Relaxed structures: AlBN2

In AlBN2, a fraction x of the N atoms was replaced by P. Every composition used one cell of 8 atoms with 4 of these sites, and the atoms and the lattice relaxed.

AlBN2 (P-6m2), relaxed in rVV10 (VASP):
{"group": "P-6m2", "cell": {"a": 2.887, "c": 6.54}, "sites": [["Al", "1a", 0, 0, 0], ["B", "1f", "2/3", "1/3", 0.5], ["N", "1d", "1/3", "2/3", 0.5], ["N", "1e", "2/3", "1/3", 0]]}

AlBP2 (P-6m2), relaxed in rVV10 (VASP):
{"group": "P-6m2", "cell": {"a": 3.653, "c": 7.535}, "sites": [["Al", "1a", 0, 0, 0], ["B", "1d", "1/3", "2/3", 0.5], ["P", "1c", "1/3", "2/3", 0], ["P", "1f", "2/3", "1/3", 0.5]]}
